Crystal record: IrPd4Zn5 (P4/mmm)

This crystal was derived from RhPd4Zn5 (P4/mmm) by replacing Rh by Ir.

Method
We optimised the atoms and lattice with plane-wave r2SCAN in VASP, keeping the symmetry. For comparison we relaxed it with the machine-learned potential PET-MAD-S 1.6.

Computing times, on virtual CPUs of a shared Intel Xeon server
Method | k-points | One run
r2SCAN (VASP) | 10×10×2 | 4.1 min on 4 CPUs
PET-MAD-S 1.6 | n/a | under 1 s on 1 CPU
One run is the wall time to compute the 10-atom cell from scratch, at fixed geometry with those k-points, plus any analysis of its bands, orbitals and charges, which differs between methods.

The density of states is a broadened average over interpolated bands, and can be 20% or more from the value at the Fermi level itself.

Structure
The crystal is tetragonal (P4/mmm). Its primitive cell in extended XYZ format, in Å:
10
Lattice="0 2.1635 -2.1635 0 2.1635 2.1635 14.8339 0 0" pbc="T T T"
Zn 7.417 2.164 0
Zn 1.437 2.164 0
Zn 13.397 2.164 0
Zn 4.433 2.164 0
Zn 10.401 2.164 0
Ir 0 0 0
Pd 2.978 0 0
Pd 11.856 0 0
Pd 5.935 0 0
Pd 8.899 0 0

Properties
Property | Method and value
Volume per atom (Å³) | r2SCAN gives 13.89, PET-MAD-S 1.6 gives 13.84
Bulk modulus (GPa) | PET-MAD-S 1.6 gives 145
Density of states at E_F (states/eV per atom) | r2SCAN gives 0.26

It has no band gap in r2SCAN.

Stability
At 0 K, PET-MAD-S 1.6 finds no imaginary vibration in a supercell of 40 atoms.